Relaxed structures: Zn4SSe3

The amount of Te in Zn4SSe3 was varied, by putting it in place of one S atom in cells of 48 and 32 atoms. In each cell the atoms and the lattice relaxed.

Zn4SSe3 (Amm2), relaxed in HSE06:
{"group": "Amm2", "cell": {"a": 3.983, "b": 7.967, "c": 11.261}, "sites": [["S", "2a", 0, 0, 0.8754], ["Se", "2a", 0, 0, 0.3743], ["Se", "4e", 0.5, 0.249, 0.1251], ["Zn", "2b", 0.5, 0, 0.5004], ["Zn", "2b", 0.5, 0, 0.9934], ["Zn", "4d", 0, 0.2425, 0.7532]]}

Zn4SSe3 (Amm2), relaxed in r2SCAN+SOC:
{"group": "Amm2", "cell": {"a": 3.958, "b": 7.916, "c": 11.19}, "sites": [["S", "2a", 0, 0, 0.8754], ["Se", "2a", 0, 0, 0.3743], ["Se", "4e", 0.5, 0.249, 0.1251], ["Zn", "2b", 0.5, 0, 0.5004], ["Zn", "2b", 0.5, 0, 0.9933], ["Zn", "4d", 0, 0.2424, 0.7533]]}

Te substituting for S in Zn4SSe3 (Amm2), 16.7% Te, relaxed in HSE06:
{"group": "C2", "cell": {"a": 17.899, "b": 11.325, "c": 11.321, "beta": 108.43}, "sites": [["S", "2b", 0, 0.375, 0.5], ["S", "4c", 0.1653, 0.375, 0.3328], ["S", "4c", 0.1675, 0.8754, 0.8293], ["Se", "2a", 0, 0.3749, 0], ["Se", "2b", 0, 0.8743, 0.5], ["Se", "4c", 0, 0.6211, 0.7459], ["Se", "4c", 0.0002, 0.1289, 0.7469], ["Se", "4c", 0.1665, 0.6246, 0.5828], ["Se", "4c", 0.1671, 0.1249, 0.5834], ["Se", "4c", 0.1672, 0.3746, 0.8334], ["Se", "4c", 0.1686, 0.1291, 0.084], ["Se", "4c", 0.1692, 0.8747, 0.3388], ["Se", "4c", 0.1694, 0.6215, 0.0852], ["Te", "2a", 0, 0.8757, 0], ["Zn", "4c", 0.0816, 0.2547, 0.6603], ["Zn", "4c", 0.0831, 0.0003, 0.4169], ["Zn", "4c", 0.0833, 0.4918, 0.4187], ["Zn", "4c", 0.0835, 0.5002, 0.917], ["Zn", "4c", 0.0852, 0.2537, 0.1706], ["Zn", "4c", 0.0854, 0.7525, 0.6703], ["Zn", "4c", 0.0883, 0.742, 0.1771], ["Zn", "4c", 0.0905, 0.0048, 0.909], ["Zn", "4c", 0.246, 0.2525, 0.4918], ["Zn", "4c", 0.246, 0.7558, 0.9945], ["Zn", "4c", 0.2498, 0.4915, 0.2529], ["Zn", "4c", 0.2499, 0.0005, 0.2497]]}

Te substituting for S in Zn4SSe3 (Amm2), 16.7% Te, relaxed in PBEsol:
{"group": "C2", "cell": {"a": 17.684, "b": 11.189, "c": 11.184, "beta": 108.42}, "sites": [["S", "2b", 0, 0.3751, 0.5], ["S", "4c", 0.1651, 0.3751, 0.3327], ["S", "4c", 0.1674, 0.8755, 0.8291], ["Se", "2a", 0, 0.3749, 0], ["Se", "2b", 0, 0.8742, 0.5], ["Se", "4c", 0, 0.621, 0.7457], ["Se", "4c", 0.0002, 0.129, 0.7469], ["Se", "4c", 0.1665, 0.6246, 0.5827], ["Se", "4c", 0.1672, 0.3745, 0.8335], ["Se", "4c", 0.1672, 0.1249, 0.5835], ["Se", "4c", 0.1686, 0.1292, 0.0839], ["Se", "4c", 0.1693, 0.8747, 0.3389], ["Se", "4c", 0.1696, 0.6214, 0.0852], ["Te", "2a", 0, 0.8757, 0], ["Zn", "4c", 0.0815, 0.2549, 0.66], ["Zn", "4c", 0.0831, 0.0003, 0.4168], ["Zn", "4c", 0.0833, 0.4913, 0.4188], ["Zn", "4c", 0.0835, 0.5003, 0.917], ["Zn", "4c", 0.0853, 0.2538, 0.1708], ["Zn", "4c", 0.0855, 0.7526, 0.6705], ["Zn", "4c", 0.0884, 0.7419, 0.1773], ["Zn", "4c", 0.0907, 0.0047, 0.9088], ["Zn", "4c", 0.2458, 0.7562, 0.9941], ["Zn", "4c", 0.2458, 0.2526, 0.4913], ["Zn", "4c", 0.2498, 0.491, 0.2531], ["Zn", "4c", 0.2499, 0.0005, 0.2496]]}

Te substituting for S in Zn4SSe3 (Amm2), 16.7% Te, relaxed in r2SCAN:
{"group": "C2", "cell": {"a": 17.788, "b": 11.254, "c": 11.25, "beta": 108.43}, "sites": [["S", "2b", 0, 0.375, 0.5], ["S", "4c", 0.1652, 0.375, 0.3328], ["S", "4c", 0.1674, 0.8755, 0.8292], ["Se", "2a", 0, 0.3749, 0], ["Se", "2b", 0, 0.8743, 0.5], ["Se", "4c", 0, 0.621, 0.7458], ["Se", "4c", 0.0002, 0.129, 0.7468], ["Se", "4c", 0.1665, 0.6246, 0.5828], ["Se", "4c", 0.1671, 0.1249, 0.5834], ["Se", "4c", 0.1673, 0.3746, 0.8335], ["Se", "4c", 0.1687, 0.1292, 0.084], ["Se", "4c", 0.1693, 0.8747, 0.3389], ["Se", "4c", 0.1694, 0.6214, 0.0852], ["Te", "2a", 0, 0.8756, 0], ["Zn", "4c", 0.0816, 0.2548, 0.6602], ["Zn", "4c", 0.0831, 0.0003, 0.4168], ["Zn", "4c", 0.0833, 0.4915, 0.4188], ["Zn", "4c", 0.0836, 0.5001, 0.9169], ["Zn", "4c", 0.0852, 0.2537, 0.1707], ["Zn", "4c", 0.0854, 0.7525, 0.6703], ["Zn", "4c", 0.0884, 0.7419, 0.1773], ["Zn", "4c", 0.0906, 0.0049, 0.9089], ["Zn", "4c", 0.2459, 0.756, 0.9943], ["Zn", "4c", 0.2459, 0.2526, 0.4916], ["Zn", "4c", 0.2498, 0.4913, 0.253], ["Zn", "4c", 0.2499, 0.0005, 0.2497]]}

Te substituting for S in Zn4SSe3 (Amm2), 16.7% Te, relaxed in r2SCAN+SOC:
{"group": "C2", "cell": {"a": 17.788, "b": 11.254, "c": 11.25, "beta": 108.43}, "sites": [["S", "2b", 0, 0.375, 0.5], ["S", "4c", 0.1652, 0.3751, 0.3328], ["S", "4c", 0.1674, 0.8755, 0.8292], ["Se", "2a", 0, 0.3749, 0], ["Se", "2b", 0, 0.8743, 0.5], ["Se", "4c", 0, 0.621, 0.7458], ["Se", "4c", 0.0002, 0.129, 0.7468], ["Se", "4c", 0.1665, 0.6246, 0.5828], ["Se", "4c", 0.1671, 0.1249, 0.5834], ["Se", "4c", 0.1673, 0.3746, 0.8335], ["Se", "4c", 0.1687, 0.1292, 0.084], ["Se", "4c", 0.1693, 0.8747, 0.3389], ["Se", "4c", 0.1694, 0.6214, 0.0852], ["Te", "2a", 0, 0.8756, 0], ["Zn", "4c", 0.0816, 0.2548, 0.6602], ["Zn", "4c", 0.0831, 0.0003, 0.4168], ["Zn", "4c", 0.0833, 0.4915, 0.4188], ["Zn", "4c", 0.0836, 0.5001, 0.9169], ["Zn", "4c", 0.0852, 0.2537, 0.1707], ["Zn", "4c", 0.0854, 0.7525, 0.6704], ["Zn", "4c", 0.0884, 0.7419, 0.1773], ["Zn", "4c", 0.0906, 0.0049, 0.9089], ["Zn", "4c", 0.2459, 0.756, 0.9943], ["Zn", "4c", 0.2459, 0.2526, 0.4916], ["Zn", "4c", 0.2498, 0.4912, 0.253], ["Zn", "4c", 0.2499, 0.0005, 0.2497]]}

Te substituting for S in Zn4SSe3 (Amm2), 25% Te, relaxed in HSE06:
{"group": "Imm2", "cell": {"a": 8.033, "b": 16.054, "c": 11.344}, "sites": [["S", "2b", 0, 0.5, 0.1263], ["S", "4d", 0, 0.2506, 0.1246], ["Se", "2a", 0, 0, 0.6258], ["Se", "2b", 0, 0.5, 0.6246], ["Se", "4d", 0, 0.2508, 0.6255], ["Se", "8e", 0.2461, 0.3734, 0.8799], ["Se", "8e", 0.2469, 0.3731, 0.3701], ["Te", "2a", 0, 0, 0.1231], ["Zn", "4c", 0.2391, 0.5, 0.7587], ["Zn", "4c", 0.2433, 0.5, 0.2465], ["Zn", "4d", 0, 0.125, 0.5007], ["Zn", "4d", 0, 0.1353, 0.9935], ["Zn", "4d", 0, 0.3746, 0.499], ["Zn", "4d", 0, 0.375, 0.0117], ["Zn", "8e", 0.242, 0.2478, 0.245]]}

Te substituting for S in Zn4SSe3 (Amm2), 25% Te, relaxed in PBEsol:
{"group": "Imm2", "cell": {"a": 7.938, "b": 15.862, "c": 11.205}, "sites": [["S", "2b", 0, 0.5, 0.8738], ["S", "4d", 0, 0.2504, 0.8755], ["Se", "2a", 0, 0, 0.3741], ["Se", "2b", 0, 0.5, 0.3754], ["Se", "4d", 0, 0.2508, 0.3744], ["Se", "8e", 0.2457, 0.3733, 0.1199], ["Se", "8e", 0.2468, 0.3731, 0.63], ["Te", "2a", 0, 0, 0.877], ["Zn", "4c", 0.239, 0.5, 0.241], ["Zn", "4c", 0.2429, 0.5, 0.7537], ["Zn", "4d", 0, 0.125, 0.4994], ["Zn", "4d", 0, 0.1355, 0.0067], ["Zn", "4d", 0, 0.3746, 0.501], ["Zn", "4d", 0, 0.3749, 0.9877], ["Zn", "8e", 0.2415, 0.2477, 0.7553]]}

Te substituting for S in Zn4SSe3 (Amm2), 25% Te, relaxed in r2SCAN:
{"group": "Imm2", "cell": {"a": 7.984, "b": 15.956, "c": 11.272}, "sites": [["S", "2b", 0, 0.5, 0.8738], ["S", "4d", 0, 0.2505, 0.8755], ["Se", "2a", 0, 0, 0.3742], ["Se", "2b", 0, 0.5, 0.3753], ["Se", "4d", 0, 0.2509, 0.3745], ["Se", "8e", 0.2459, 0.3734, 0.1199], ["Se", "8e", 0.2468, 0.3731, 0.6301], ["Te", "2a", 0, 0, 0.8769], ["Zn", "4c", 0.239, 0.5, 0.2411], ["Zn", "4c", 0.2432, 0.5, 0.7536], ["Zn", "4d", 0, 0.1251, 0.4992], ["Zn", "4d", 0, 0.1354, 0.0067], ["Zn", "4d", 0, 0.3747, 0.5011], ["Zn", "4d", 0, 0.3749, 0.988], ["Zn", "8e", 0.2418, 0.2477, 0.7551]]}

Te substituting for S in Zn4SSe3 (Amm2), 25% Te, relaxed in r2SCAN+SOC:
{"group": "Imm2", "cell": {"a": 7.984, "b": 15.956, "c": 11.272}, "sites": [["S", "2b", 0, 0.5, 0.1262], ["S", "4d", 0, 0.2505, 0.1245], ["Se", "2a", 0, 0, 0.6258], ["Se", "2b", 0, 0.5, 0.6247], ["Se", "4d", 0, 0.2509, 0.6255], ["Se", "8e", 0.2459, 0.3734, 0.8801], ["Se", "8e", 0.2468, 0.3731, 0.3699], ["Te", "2a", 0, 0, 0.1231], ["Zn", "4c", 0.239, 0.5, 0.7589], ["Zn", "4c", 0.2432, 0.5, 0.2464], ["Zn", "4d", 0, 0.1251, 0.5008], ["Zn", "4d", 0, 0.1354, 0.9933], ["Zn", "4d", 0, 0.3747, 0.4989], ["Zn", "4d", 0, 0.3749, 0.012], ["Zn", "8e", 0.2418, 0.2477, 0.2449]]}
